Relaxed structures: Na

The crystal structure of Na was changed from bcc to C2/m, fcc or hcp. The composition was held, and the atoms and the lattice relaxed within each structure's symmetry.

Na (C2/m), relaxed in PBEsol (our DFT code):
{"group": "C2/m", "cell": {"a": 6.357, "b": 3.722, "c": 9.409, "beta": 101.46}, "sites": [["Na", "2a", 0, 0, 0], ["Na", "4i", 0.2255, 0, 0.6666]]}

Na (C2/m), relaxed in PBE (VASP):
{"group": "C2/m", "cell": {"a": 6.347, "b": 3.727, "c": 9.416, "beta": 101.56}, "sites": [["Na", "2a", 0, 0, 0], ["Na", "4i", 0.227, 0, 0.6668]]}

Na (C2/m), relaxed in r2SCAN (our DFT code):
{"group": "C2/m", "cell": {"a": 6.451, "b": 3.748, "c": 9.547, "beta": 101.31}, "sites": [["Na", "2a", 0, 0, 0], ["Na", "4i", 0.2251, 0, 0.6667]]}

Na (Fm-3m), relaxed in PBEsol (our DFT code):
{"group": "Fm-3m", "cell": {"a": 5.257}, "sites": [["Na", "4a", 0, 0, 0]]}

Na (Fm-3m), relaxed in PBE (VASP):
{"group": "Fm-3m", "cell": {"a": 5.252}, "sites": [["Na", "4a", 0, 0, 0]]}

Na (P63/mmc), relaxed in PBE (VASP):
{"group": "P6_3/mmc", "cell": {"a": 3.691, "c": 6.162}, "sites": [["Na", "2c", "1/3", "2/3", 0.25]]}
